Relaxed structures: MgZn2Te3

One point defect at a time was put into MgZn2Te3: Mg-on-Zn antisite; Te vacancy (next to 4 Zn); F interstitial. The perfect cell has 30 atoms. Its lattice was held, and the atoms relaxed.

MgZn2Te3 (I-4m2), relaxed in r2SCAN:
{"group": "I-4m2", "cell": {"a": 4.393, "c": 18.813}, "sites": [["Mg", "2b", 0, 0, 0.5], ["Te", "2c", 0, 0.5, 0.25], ["Te", "4f", 0, 0.5, 0.5902], ["Zn", "4e", 0, 0, 0.1702]]}

MgZn2Te3 (I-4m2), relaxed in r2SCAN+D3(BJ)-ATM:
{"group": "I-4m2", "cell": {"a": 4.372, "c": 18.73}, "sites": [["Mg", "2b", 0, 0, 0.5], ["Te", "2c", 0, 0.5, 0.25], ["Te", "4f", 0, 0.5, 0.5902], ["Zn", "4e", 0, 0, 0.1702]]}

A neutral Mg-on-Zn antisite in MgZn2Te3 (I-4m2), 30-atom cell, relaxed in r2SCAN:
30
Lattice="4.3935 8.787 0 8.787 -4.3935 0 -2.1968 6.5902 -9.4066" pbc="T T T"
Mg 8.787 8.787 -9.405
Te 2.193 4.286 -7.773
Te 2.2 8.895 -7.773
Te 6.59 4.394 -7.711
Te 6.596 8.754 -7.706
Te 2.191 13.214 -7.706
Zn 6.547 2.214 -6.196
Mg 2.197 6.59 -6.235
Zn 6.634 6.573 -6.196
Zn 6.577 10.937 -6.201
Zn 2.21 11.03 -6.201
Te 4.366 2.193 -4.695
Te 8.699 2.201 -4.66
Te 4.481 6.586 -4.66
Te 8.815 6.594 -4.695
Te 4.394 10.984 -4.695
Zn 4.393 0 -3.194
Zn 8.76 -0.003 -3.189
Zn 4.4 4.382 -3.188
Zn 8.781 4.405 -3.188
Zn 4.42 8.79 -3.189
Te 2.21 0.014 -1.678
Te 6.577 -0.014 -1.678
Te 2.184 4.412 -1.714
Te 6.59 4.393 -1.693
Te 10.997 4.375 -1.714
Mg 6.602 -2.229 -0.016
Mg 2.185 2.229 -0.016
Mg 6.612 2.202 -0.012
Mg 6.568 6.585 -0.012

A neutral Mg-on-Zn antisite in MgZn2Te3 (I-4m2), 30-atom cell, relaxed in PBEsol:
30
Lattice="4.3601 8.7202 0 8.7202 -4.3601 0 -2.18 6.5401 -9.3596" pbc="T T T"
Mg 8.72 8.72 -9.355
Te 2.176 4.237 -7.729
Te 6.54 4.36 -7.658
Te 6.546 8.683 -7.65
Te 2.184 8.843 -7.729
Te 2.174 13.118 -7.65
Zn 6.492 2.2 -6.158
Mg 2.18 6.54 -6.208
Zn 6.588 6.52 -6.158
Zn 6.525 10.849 -6.162
Zn 2.195 10.951 -6.162
Te 4.329 2.177 -4.67
Te 8.751 6.544 -4.67
Te 4.36 10.9 -4.669
Te 8.626 2.185 -4.634
Te 4.454 6.535 -4.634
Zn 4.36 0 -3.183
Zn 8.692 -0.003 -3.179
Zn 4.365 4.347 -3.177
Zn 8.715 4.373 -3.177
Zn 4.388 8.723 -3.179
Te 2.194 0.016 -1.683
Te 6.527 -0.016 -1.683
Te 10.915 4.338 -1.721
Te 2.166 4.382 -1.721
Te 6.54 4.36 -1.699
Mg 6.555 -2.216 -0.018
Mg 2.165 2.216 -0.018
Mg 6.568 2.184 -0.013
Mg 6.513 6.536 -0.013

A neutral Mg-on-Zn antisite in MgZn2Te3 (I-4m2), 30-atom cell, relaxed in r2SCAN+D3(BJ)-ATM:
30
Lattice="4.3718 8.7436 0 8.7436 -4.3718 0 -2.1859 6.5577 -9.3651" pbc="T T T"
Mg 8.744 8.744 -9.363
Te 2.182 4.264 -7.739
Te 6.558 4.372 -7.678
Te 6.563 8.71 -7.672
Te 2.189 8.851 -7.739
Te 2.18 13.149 -7.672
Zn 6.514 2.204 -6.169
Zn 6.601 6.54 -6.169
Mg 2.186 6.558 -6.209
Zn 6.544 10.883 -6.173
Zn 2.2 10.976 -6.173
Te 4.344 2.182 -4.674
Te 8.772 6.561 -4.674
Te 4.372 10.929 -4.674
Te 8.657 2.19 -4.64
Te 4.458 6.553 -4.64
Zn 4.372 0 -3.18
Zn 8.717 -0.003 -3.175
Zn 4.378 4.36 -3.174
Zn 8.738 4.383 -3.174
Zn 4.399 8.747 -3.175
Te 2.199 0.014 -1.67
Te 6.545 -0.014 -1.67
Te 2.173 4.391 -1.706
Te 6.558 4.372 -1.685
Te 10.943 4.353 -1.706
Mg 6.57 -2.219 -0.016
Mg 2.174 2.219 -0.016
Mg 6.58 2.19 -0.011
Mg 6.535 6.553 -0.011

A neutral Te vacancy (next to 4 Zn) in MgZn2Te3 (I-4m2), 30-atom cell, relaxed in r2SCAN:
29
Lattice="4.3935 8.787 0 8.787 -4.3935 0 -2.1968 6.5902 -9.4066" pbc="T T T"
Mg -0.17 8.813 -9.3
Mg 4.457 8.769 -9.349
Te 2.273 4.39 -7.819
Te 2.174 8.874 -7.733
Te 2.194 13.209 -7.711
Te 6.611 8.797 -7.642
Te 6.493 4.576 -7.543
Zn 1.695 6.602 -6.611
Zn 6.547 2.291 -6.284
Zn 6.506 11.039 -6.249
Zn 2.13 11.061 -6.139
Zn 6.046 7.276 -5.358
Te 4.362 2.122 -4.731
Te 8.74 2.193 -4.708
Te 8.697 6.617 -4.683
Te 4.372 10.971 -4.716
Zn 4.729 8.449 -3.627
Zn 8.794 -0.043 -3.24
Zn 8.928 4.429 -3.232
Zn 4.433 -0.057 -3.114
Zn 4.424 3.848 -2.832
Te 11.212 4.295 -1.898
Te 6.654 -0.002 -1.666
Te 2.211 0.055 -1.654
Te 2.179 4.402 -1.668
Te 6.681 4.379 -1.686
Mg 6.775 -2.314 -0.1
Mg 10.978 2.264 -0.001
Mg 6.573 6.617 -0.022

A neutral Te vacancy (next to 4 Zn) in MgZn2Te3 (I-4m2), 30-atom cell, relaxed in PBEsol:
29
Lattice="4.3601 8.7202 0 8.7202 -4.3601 0 -2.18 6.5401 -9.3596" pbc="T T T"
Mg 4.428 8.708 -9.302
Mg -0.204 8.76 -9.235
Te 2.26 4.356 -7.773
Te 2.145 8.826 -7.695
Te 6.569 8.718 -7.586
Te 2.173 13.144 -7.647
Te 6.418 4.622 -7.419
Zn 1.683 6.561 -6.573
Zn 6.494 2.306 -6.217
Zn 6.449 10.954 -6.215
Zn 2.114 10.991 -6.105
Zn 6.011 7.074 -5.424
Te 4.318 2.1 -4.703
Te 8.673 2.175 -4.67
Te 8.632 6.565 -4.655
Te 4.336 10.853 -4.69
Zn 4.73 8.308 -3.692
Zn 8.728 -0.063 -3.231
Zn 8.882 4.397 -3.203
Zn 4.386 -0.054 -3.092
Zn 4.392 3.818 -2.811
Te 11.174 4.273 -1.918
Te 6.601 -0.004 -1.668
Te 2.158 0.069 -1.675
Te 2.153 4.375 -1.66
Te 6.646 4.356 -1.685
Mg 6.739 -2.297 -0.089
Mg 10.894 2.274 -0.008
Mg 6.517 6.586 -0.02

A neutral Te vacancy (next to 4 Zn) in MgZn2Te3 (I-4m2), 30-atom cell, relaxed in r2SCAN+D3(BJ)-ATM:
29
Lattice="4.3718 8.7436 0 8.7436 -4.3718 0 -2.1859 6.5577 -9.3651" pbc="T T T"
Mg 8.734 8.821 -9.361
Mg 4.435 8.734 -9.312
Mg -0.183 8.779 -9.254
Te 2.266 4.369 -7.78
Te 2.16 8.837 -7.705
Te 2.185 13.164 -7.671
Te 6.576 8.744 -7.604
Te 6.45 4.597 -7.473
Zn 1.714 6.575 -6.565
Zn 6.522 2.298 -6.238
Zn 6.472 10.98 -6.218
Zn 2.121 11.015 -6.112
Zn 6.004 7.125 -5.399
Te 4.34 2.122 -4.708
Te 8.709 2.181 -4.676
Te 8.653 6.587 -4.661
Te 4.348 10.889 -4.692
Zn 4.71 8.334 -3.663
Zn 8.749 -0.059 -3.227
Zn 8.894 4.413 -3.206
Zn 4.4 -0.048 -3.096
Zn 4.404 3.857 -2.827
Te 11.173 4.278 -1.888
Te 6.616 -0.001 -1.658
Te 2.174 0.063 -1.661
Te 2.166 4.39 -1.658
Te 6.653 4.372 -1.676
Mg 6.743 -2.299 -0.092
Mg 6.543 6.601 -0.02

A neutral F interstitial in MgZn2Te3 (I-4m2), 30-atom cell, relaxed in r2SCAN:
31
Lattice="4.3935 8.787 0 8.787 -4.3935 0 -2.1968 6.5902 -9.4066" pbc="T T T"
Mg 4.463 3.903 -9.239
Mg 8.825 9.265 -9.239
F 8.841 10.977 -8.379
Te 6.742 4.408 -7.714
Te 2.194 4.456 -7.714
Te 2.251 8.781 -7.71
Te 6.546 8.76 -7.714
Te 2.307 13.106 -7.714
Zn 6.628 2.165 -6.282
Zn 6.644 6.584 -6.257
Zn 6.66 11.003 -6.282
Zn 2.211 6.603 -6.191
Zn 2.29 10.958 -6.191
Te 4.462 6.54 -4.758
Te 8.826 6.628 -4.758
Te 8.788 2.135 -4.718
Te 4.447 2.19 -4.719
Te 4.5 11.033 -4.718
Zn 8.752 4.389 -3.346
Zn 4.536 8.779 -3.346
Zn 4.509 -0.004 -3.179
Zn 4.386 4.385 -3.179
Zn 8.841 -0.006 -3.095
Te 11.038 4.387 -2.085
Te 2.258 0.032 -1.731
Te 6.636 4.349 -1.731
Te 6.642 -0.215 -1.612
Te 2.253 4.596 -1.612
Mg 6.611 2.093 -0.058
Mg 2.283 2.288 -0.058
Mg 6.644 6.584 -0.054

A neutral F interstitial in MgZn2Te3 (I-4m2), 30-atom cell, relaxed in PBEsol:
31
Lattice="4.3601 8.7202 0 8.7202 -4.3601 0 -2.18 6.5401 -9.3596" pbc="T T T"
Mg 4.431 3.888 -9.215
Mg 8.756 9.179 -9.215
F 8.774 10.894 -8.345
Te 2.185 4.427 -7.661
Te 6.691 4.372 -7.662
Te 2.233 8.714 -7.651
Te 6.496 8.695 -7.662
Te 2.282 13.001 -7.661
Zn 6.578 2.145 -6.246
Zn 6.594 6.534 -6.221
Zn 6.61 10.922 -6.246
Zn 2.192 6.555 -6.146
Zn 2.275 10.873 -6.146
Te 8.717 2.115 -4.691
Te 4.414 2.174 -4.696
Te 4.429 6.489 -4.732
Te 8.758 6.579 -4.732
Te 4.47 10.953 -4.691
Zn 8.678 4.356 -3.335
Zn 4.509 8.712 -3.335
Zn 4.475 -0.001 -3.168
Zn 4.352 4.349 -3.168
Zn 8.774 -0.006 -3.081
Te 10.954 4.354 -2.092
Te 2.245 0.033 -1.732
Te 6.582 4.315 -1.732
Te 6.591 -0.226 -1.612
Te 2.236 4.574 -1.612
Mg 6.558 2.071 -0.059
Mg 2.269 2.276 -0.059
Mg 6.594 6.534 -0.047

A neutral F interstitial in MgZn2Te3 (I-4m2), 30-atom cell, relaxed in r2SCAN+D3(BJ)-ATM:
31
Lattice="4.3718 8.7436 0 8.7436 -4.3718 0 -2.1859 6.5577 -9.3651" pbc="T T T"
Mg 4.442 3.887 -9.205
Mg 8.781 9.216 -9.205
F 8.797 10.923 -8.336
Te 2.185 4.438 -7.683
Te 6.711 4.386 -7.682
Te 2.239 8.737 -7.673
Te 6.512 8.717 -7.682
Te 2.294 13.036 -7.683
Zn 6.593 2.152 -6.259
Zn 6.63 10.951 -6.259
Zn 2.198 6.571 -6.159
Zn 6.611 6.551 -6.23
Zn 2.281 10.903 -6.159
Te 8.741 2.121 -4.696
Te 4.425 2.18 -4.698
Te 4.441 6.505 -4.737
Te 8.782 6.597 -4.737
Te 4.482 10.981 -4.696
Zn 8.704 4.367 -3.333
Zn 4.518 8.736 -3.333
Zn 4.488 -0.003 -3.163
Zn 4.363 4.362 -3.163
Zn 8.797 -0.006 -3.078
Te 10.983 4.365 -2.079
Te 2.248 0.034 -1.721
Te 6.603 4.325 -1.721
Te 6.609 -0.221 -1.599
Te 2.242 4.58 -1.599
Mg 6.576 2.08 -0.058
Mg 2.275 2.279 -0.058
Mg 6.611 6.551 -0.054
